Relaxed structures: Bi2InS4Cl

In Bi2InS4Cl, one Bi atom in 6 was replaced by Si or Pb. All runs used one cell of 24 atoms, in which the atoms and the lattice relaxed.

Bi2InS4Cl (C2/m), relaxed in r2SCAN+rVV10:
{"group": "C2/m", "cell": {"a": 12.381, "b": 3.908, "c": 8.47, "beta": 115.0}, "sites": [["Bi", "4i", 0.2035, 0, 0.7234], ["Cl", "2d", 0, 0.5, 0.5], ["In", "2a", 0, 0, 0], ["S", "4i", 0.1251, 0.5, 0.9451], ["S", "4i", 0.1622, 0, 0.3179]]}

Si substituting for Bi in Bi2InS4Cl (C2/m), 1 in 6, spin-polarized, relaxed in r2SCAN:
24
Lattice="4.0036 0 -8.1781 6.3256 -5.7816 -0.2262 -6.3256 -5.7816 0.2262" pbc="T T T"
In 4.068 -7.77 -8.161
In 4.068 -3.794 -8.161
S 2.25 -9.609 -7.682
S 2.292 -5.782 -7.7
S 2.25 -1.954 -7.682
Bi 6.818 -5.782 -6.125
Bi 0.4 -7.728 -5.994
Bi 0.4 -3.835 -5.994
S 4.96 -7.688 -5.754
S 4.96 -3.875 -5.754
S -1.423 -5.782 -5.644
Cl 1.84 -9.546 -4.112
Cl 1.986 -5.782 -4.122
Cl 1.84 -2.017 -4.112
S 5.276 -5.782 -2.65
S -1.038 -7.523 -2.381
S -1.038 -4.04 -2.381
Bi 3.466 -7.756 -2.175
Bi 3.466 -3.807 -2.175
Si -2.117 -5.782 -1.666
S 1.753 -9.616 -0.583
S 1.753 -1.947 -0.583
S 1.804 -5.782 -0.525
In 6.337 -5.782 -0.338

Si substituting for Bi in Bi2InS4Cl (C2/m), 1 in 6, spin-polarized, relaxed in PBEsol (doubtful: it relaxed to a cell whose proportions differ from the given one's by over 8%):
24
Lattice="3.5393 0 -7.5558 6.1679 -5.7711 0.0729 -6.1679 -5.7711 -0.0729" pbc="T T T"
S 1.802 -9.608 -7.2
S 1.802 -1.935 -7.2
S 1.848 -5.771 -7.103
Bi 0.042 -7.682 -5.538
Bi 0.042 -3.86 -5.538
S -1.824 -5.771 -5.296
Bi 6.275 -5.771 -5.272
S 4.406 -7.707 -5.101
S 4.406 -3.836 -5.101
Cl 1.589 -9.5 -3.779
Cl 1.787 -5.771 -3.816
Cl 1.589 -2.043 -3.779
S -1.007 -7.466 -2.402
S 5.248 -5.771 -2.426
S -1.007 -4.076 -2.402
Bi 3.396 -7.748 -2.099
Bi 3.396 -3.794 -2.099
Si -2.215 -5.771 -1.674
S 1.81 -9.64 -0.502
S 1.81 -1.902 -0.502
S 1.788 -5.771 -0.388
In 0.084 -7.769 -0.006
In 6.185 -5.771 -0.032
In 0.084 -3.774 -0.006

Si substituting for Bi in Bi2InS4Cl (C2/m), 1 in 6, spin-polarized, relaxed in r2SCAN+rVV10:
24
Lattice="3.6323 0 -7.6824 6.2213 -5.7884 0.0236 -6.2213 -5.7884 -0.0236" pbc="T T T"
In 3.705 -7.776 -7.669
In 3.705 -3.8 -7.669
S 1.895 -9.632 -7.307
S 1.918 -5.788 -7.287
S 1.895 -1.945 -7.307
Bi 0.064 -7.72 -5.632
Bi 0.064 -3.857 -5.632
S -1.776 -5.788 -5.378
Bi 6.34 -5.788 -5.364
S 4.484 -7.734 -5.21
S 4.484 -3.843 -5.21
Cl 1.837 -5.788 -3.891
Cl 1.647 -9.564 -3.85
Cl 1.647 -2.013 -3.85
S 5.28 -5.788 -2.471
S -0.964 -7.523 -2.427
S -0.964 -4.054 -2.427
Bi 3.432 -7.775 -2.095
Bi 3.432 -3.802 -2.095
Si -2.092 -5.788 -1.757
S 1.78 -9.634 -0.498
S 1.78 -1.943 -0.498
S 1.79 -5.788 -0.393
In 6.24 -5.788 -0.092

Pb substituting for Bi in Bi2InS4Cl (C2/m), 1 in 6, spin-polarized, relaxed in r2SCAN:
24
Lattice="3.9179 0 -8.1156 6.2723 -5.8512 -0.1845 -6.2723 -5.8512 0.1845" pbc="T T T"
In 3.888 -7.782 -8.112
In 3.888 -3.921 -8.112
In -2.346 -5.851 -7.928
S 2.164 -9.761 -7.602
S 2.176 -5.851 -7.568
S 2.164 -1.942 -7.602
Bi 6.619 -5.851 -6.123
Bi 0.369 -7.794 -5.934
Bi 0.369 -3.909 -5.934
S 4.844 -7.812 -5.704
S 4.844 -3.891 -5.704
S -1.415 -5.851 -5.513
Cl 1.977 -9.802 -4.055
Cl 1.977 -1.901 -4.055
Cl 1.935 -5.851 -4.024
S 5.335 -5.851 -2.593
S -0.889 -7.872 -2.431
S -0.889 -3.831 -2.431
Bi 3.561 -7.807 -2.175
Bi 3.561 -3.895 -2.175
Pb -2.719 -5.851 -2.092
S 1.734 -9.749 -0.502
S 1.734 -5.851 -0.506
S 1.734 -1.953 -0.502

Pb substituting for Bi in Bi2InS4Cl (C2/m), 1 in 6, spin-polarized, relaxed in PBEsol:
24
Lattice="3.4734 0 -7.6196 6.0749 -5.8398 0.075 -6.0749 -5.8398 -0.075" pbc="T T T"
S 1.731 -9.743 -7.254
S 1.731 -1.937 -7.254
S 1.724 -5.84 -7.186
Bi 0.049 -7.778 -5.43
Bi 6.102 -5.84 -5.414
Bi 0.049 -3.902 -5.43
S -1.777 -5.84 -5.227
S 4.292 -7.785 -5.13
S 4.292 -3.895 -5.13
Cl 1.744 -9.709 -3.87
Cl 1.744 -1.971 -3.87
Cl 1.687 -5.84 -3.757
S -0.794 -7.82 -2.489
S -0.794 -3.859 -2.489
S 5.279 -5.84 -2.405
Pb -2.738 -5.84 -2.272
Bi 3.475 -7.808 -2.156
Bi 3.475 -3.872 -2.156
S 1.742 -9.702 -0.356
S 1.734 -5.84 -0.367
S 1.742 -1.978 -0.356
In -6.043 -5.84 -0.078
In -0.025 -7.765 -0.004
In -0.025 -3.914 -0.004

Pb substituting for Bi in Bi2InS4Cl (C2/m), 1 in 6, spin-polarized, relaxed in r2SCAN+rVV10:
24
Lattice="3.634 0 -7.7369 6.1846 -5.8413 0.0012 -6.1846 -5.8413 -0.0012" pbc="T T T"
In 3.607 -7.769 -7.736
In 3.607 -3.914 -7.736
S 1.886 -9.745 -7.312
S 1.891 -5.841 -7.256
S 1.886 -1.938 -7.312
Bi 0.129 -7.782 -5.611
Bi 6.279 -5.841 -5.621
Bi 0.129 -3.901 -5.611
S 4.485 -7.799 -5.287
S -1.674 -5.841 -5.297
S 4.485 -3.884 -5.287
Cl 1.833 -9.773 -3.875
Cl 1.833 -1.909 -3.875
Cl 1.793 -5.841 -3.83
S -0.83 -7.835 -2.465
S -0.83 -3.847 -2.465
S 5.329 -5.841 -2.449
Pb -2.703 -5.841 -2.172
Bi 3.532 -7.798 -2.121
Bi 3.532 -3.885 -2.121
S 1.738 -9.723 -0.424
S 1.736 -5.841 -0.424
S 1.738 -1.96 -0.424
In -6.171 -5.841 -0.001
